Crystal record: Gd3RuRh (P63/m)

The starting structure is that of Er3Ru2 (P63/m), with Er replaced by Gd, and the Ru on one of its sites replaced by Rh.

Method
VASP relaxed the atoms and the lattice in PBE+U, with PBE PAW potentials (Ru_pv, Rh_pv, Gd), a 520 eV cutoff, Gaussian smearing of 0.1 eV, U = 6 eV on Gd f and 4×4×6 k-points along the computed cell's own vectors. The spins are collinear and spin–orbit coupling is left out, so no moment has an orbital part. An atom's moment is the part within a sphere round it, so the atoms' moments needn't add up to the cell's. In a test, a search of spin orders like the one below ended with antiparallel spins for three in four known antiferromagnets, and with parallel ones for seven in eight ferromagnets.

Computing times, on virtual CPUs of a shared server
Method | k-points | Work | Runs | Total CPU time
PBE+U (VASP) | 4×4×6 | 1 cell of 10 atoms, relaxed | 6 | 90 h
A total includes any relaxation, mostly from another method's geometry, and further runs for band edges, spin states, other properties or references, whose cells and meshes can differ.

The PBE+U formation energy is against the pure elements, each relaxed by the same method, and has no fitted corrections. In a test on known compounds, such values lay typically 0.05 eV per atom from measured enthalpies, and over 0.18 in one case of ten. It doesn't show whether the crystal is stable against other compounds.

Structure
The crystal is hexagonal (P63/m). Its 10-atom cell in fractional coordinates:
a, b, c = 7.692, 7.692, 4.828 Å; α, β, γ = 90°, 90°, 120°
Ru 0 0 0.5
Ru 0 0 0
Rh 0.6667 0.3333 0.75
Rh 0.3333 0.6667 0.25
Gd 0.6936 0.6227 0.25
Gd 0.6227 0.9291 0.75
Gd 0.9291 0.3064 0.25
Gd 0.0709 0.6936 0.75
Gd 0.3064 0.3773 0.75
Gd 0.3773 0.0709 0.25

Spin moments in μB, in the same order of atoms:
PBE+U: −0.14 −0.14 −0.16 −0.16 6.98 6.98 6.98 6.98 6.98 6.98

Results
Net spin moment of the 10-atom cell: PBE+U gives 43.87 μB
Formation energy: PBE+U gives −0.382 eV/atom
Volume: PBE+U gives 24.74 Å³ per atom

In PBE+U the state given has parallel spins, and no gap or one of under 0.1 eV. Its spins started with sizes of 7 μB on Gd. The crystal was first relaxed from a start with parallel spins, and one other pattern of signs was then tried at that geometry. The first state is the one given. The other had antiparallel spins that cancel, and lay 9 meV per atom of Gd above it. So small a difference leaves the true order open. The relaxation kept the symmetry of the atoms and their starting spins. Any distortions of under 0.02 Å were then averaged out.